Relaxed structures: HfSnSe2Te2

A uniaxial stress strained HfSnSe2Te2 along [0001]. Positive strain is tensile. Indices refer to the conventional cell of the ordered crystal (P-3m1). The atoms and the rest of the lattice relaxed, so that the only stress is the imposed one.

HfSnSe2Te2 (P-3m1), relaxed in HSE06+D3(BJ) (our DFT code):
{"group": "P-3m1", "cell": {"a": 3.829, "c": 12.402}, "sites": [["Hf", "1a", 0, 0, 0], ["Se", "2d", "1/3", "2/3", 0.6249], ["Sn", "1b", 0, 0, 0.5], ["Te", "2d", "1/3", "2/3", 0.1447]]}

HfSnSe2Te2 (P-3m1), relaxed in rev-vdW-DF2 (CP2K):
{"group": "P-3m1", "cell": {"a": 3.938, "c": 12.914}, "sites": [["Hf", "1a", 0, 0, 0], ["Se", "2d", "1/3", "2/3", 0.6246], ["Sn", "1b", 0, 0, 0.5], ["Te", "2d", "1/3", "2/3", 0.1388]]}

HfSnSe2Te2 (P-3m1), -1.2% uniaxial strain along [0001], relaxed in r2SCAN+D3(BJ) (our DFT code):
{"group": "P-3m1", "cell": {"a": 3.895, "c": 12.819}, "sites": [["Hf", "1a", 0, 0, 0], ["Se", "2d", "1/3", "2/3", 0.621], ["Sn", "1b", 0, 0, 0.5], ["Te", "2d", "1/3", "2/3", 0.1387]]}

HfSnSe2Te2 (P-3m1), -1.2% uniaxial strain along [0001], relaxed in rVV10 (our DFT code):
{"group": "P-3m1", "cell": {"a": 3.969, "c": 12.715}, "sites": [["Hf", "1a", 0, 0, 0], ["Se", "2d", "1/3", "2/3", 0.6259], ["Sn", "1b", 0, 0, 0.5], ["Te", "2d", "1/3", "2/3", 0.1413]]}

HfSnSe2Te2 (P-3m1), -1.2% uniaxial strain along [0001], relaxed in HSE06+D3(BJ) (our DFT code):
{"group": "P-3m1", "cell": {"a": 3.837, "c": 12.262}, "sites": [["Hf", "1a", 0, 0, 0], ["Se", "2d", "1/3", "2/3", 0.6258], ["Sn", "1b", 0, 0, 0.5], ["Te", "2d", "1/3", "2/3", 0.1457]]}

HfSnSe2Te2 (P-3m1), -1.2% uniaxial strain along [0001], relaxed in rev-vdW-DF2 (CP2K):
{"group": "P-3m1", "cell": {"a": 3.944, "c": 12.761}, "sites": [["Hf", "1a", 0, 0, 0], ["Se", "2d", "1/3", "2/3", 0.6257], ["Sn", "1b", 0, 0, 0.5], ["Te", "2d", "1/3", "2/3", 0.14]]}

HfSnSe2Te2 (P-3m1), -2.4% uniaxial strain along [0001], relaxed in r2SCAN+D3(BJ) (our DFT code):
{"group": "P-3m1", "cell": {"a": 3.902, "c": 12.663}, "sites": [["Hf", "1a", 0, 0, 0], ["Se", "2d", "1/3", "2/3", 0.6221], ["Sn", "1b", 0, 0, 0.5], ["Te", "2d", "1/3", "2/3", 0.1399]]}

HfSnSe2Te2 (P-3m1), -2.4% uniaxial strain along [0001], relaxed in rVV10 (our DFT code):
{"group": "P-3m1", "cell": {"a": 3.979, "c": 12.561}, "sites": [["Hf", "1a", 0, 0, 0], ["Se", "2d", "1/3", "2/3", 0.6269], ["Sn", "1b", 0, 0, 0.5], ["Te", "2d", "1/3", "2/3", 0.1424]]}

HfSnSe2Te2 (P-3m1), -2.4% uniaxial strain along [0001], relaxed in HSE06+D3(BJ) (our DFT code):
{"group": "P-3m1", "cell": {"a": 3.847, "c": 12.113}, "sites": [["Hf", "1a", 0, 0, 0], ["Se", "2d", "1/3", "2/3", 0.6267], ["Sn", "1b", 0, 0, 0.5], ["Te", "2d", "1/3", "2/3", 0.1467]]}

HfSnSe2Te2 (P-3m1), -2.4% uniaxial strain along [0001], relaxed in rev-vdW-DF2 (CP2K):
{"group": "P-3m1", "cell": {"a": 3.952, "c": 12.606}, "sites": [["Hf", "1a", 0, 0, 0], ["Se", "2d", "1/3", "2/3", 0.6268], ["Sn", "1b", 0, 0, 0.5], ["Te", "2d", "1/3", "2/3", 0.1411]]}

HfSnSe2Te2 (P-3m1), -3.6% uniaxial strain along [0001], relaxed in r2SCAN+D3(BJ) (our DFT code):
{"group": "P-3m1", "cell": {"a": 3.909, "c": 12.508}, "sites": [["Hf", "1a", 0, 0, 0], ["Se", "2d", "1/3", "2/3", 0.6232], ["Sn", "1b", 0, 0, 0.5], ["Te", "2d", "1/3", "2/3", 0.1411]]}

HfSnSe2Te2 (P-3m1), -3.6% uniaxial strain along [0001], relaxed in rVV10 (our DFT code):
{"group": "P-3m1", "cell": {"a": 3.991, "c": 12.406}, "sites": [["Hf", "1a", 0, 0, 0], ["Se", "2d", "1/3", "2/3", 0.6278], ["Sn", "1b", 0, 0, 0.5], ["Te", "2d", "1/3", "2/3", 0.1433]]}

HfSnSe2Te2 (P-3m1), -3.6% uniaxial strain along [0001], relaxed in HSE06+D3(BJ) (our DFT code):
{"group": "P-3m1", "cell": {"a": 3.857, "c": 11.964}, "sites": [["Hf", "1a", 0, 0, 0], ["Se", "2d", "1/3", "2/3", 0.6276], ["Sn", "1b", 0, 0, 0.5], ["Te", "2d", "1/3", "2/3", 0.1477]]}

HfSnSe2Te2 (P-3m1), -3.6% uniaxial strain along [0001], relaxed in rev-vdW-DF2 (CP2K):
{"group": "P-3m1", "cell": {"a": 3.961, "c": 12.451}, "sites": [["Hf", "1a", 0, 0, 0], ["Se", "2d", "1/3", "2/3", 0.6279], ["Sn", "1b", 0, 0, 0.5], ["Te", "2d", "1/3", "2/3", 0.1422]]}

HfSnSe2Te2 (P-3m1), -3.6% uniaxial strain along [0001], other dimensions held, relaxed in r2SCAN+D3(BJ) (our DFT code):
{"group": "P-3m1", "cell": {"a": 3.89, "c": 12.508}, "sites": [["Hf", "1a", 0, 0, 0], ["Se", "2d", "1/3", "2/3", 0.6236], ["Sn", "1b", 0, 0, 0.5], ["Te", "2d", "1/3", "2/3", 0.1417]]}

HfSnSe2Te2 (P-3m1), -3.6% uniaxial strain along [0001], other dimensions held, relaxed in rVV10 (our DFT code):
{"group": "P-3m1", "cell": {"a": 3.961, "c": 12.406}, "sites": [["Hf", "1a", 0, 0, 0], ["Se", "2d", "1/3", "2/3", 0.6284], ["Sn", "1b", 0, 0, 0.5], ["Te", "2d", "1/3", "2/3", 0.1442]]}

HfSnSe2Te2 (P-3m1), -3.6% uniaxial strain along [0001], other dimensions held, relaxed in HSE06+D3(BJ) (our DFT code):
{"group": "P-3m1", "cell": {"a": 3.828, "c": 11.964}, "sites": [["Hf", "1a", 0, 0, 0], ["Se", "2d", "1/3", "2/3", 0.6282], ["Sn", "1b", 0, 0, 0.5], ["Te", "2d", "1/3", "2/3", 0.1486]]}

HfSnSe2Te2 (P-3m1), -3.6% uniaxial strain along [0001], other dimensions held, relaxed in rev-vdW-DF2 (CP2K):
{"group": "P-3m1", "cell": {"a": 3.938, "c": 12.451}, "sites": [["Hf", "1a", 0, 0, 0], ["Se", "2d", "1/3", "2/3", 0.6283], ["Sn", "1b", 0, 0, 0.5], ["Te", "2d", "1/3", "2/3", 0.1429]]}
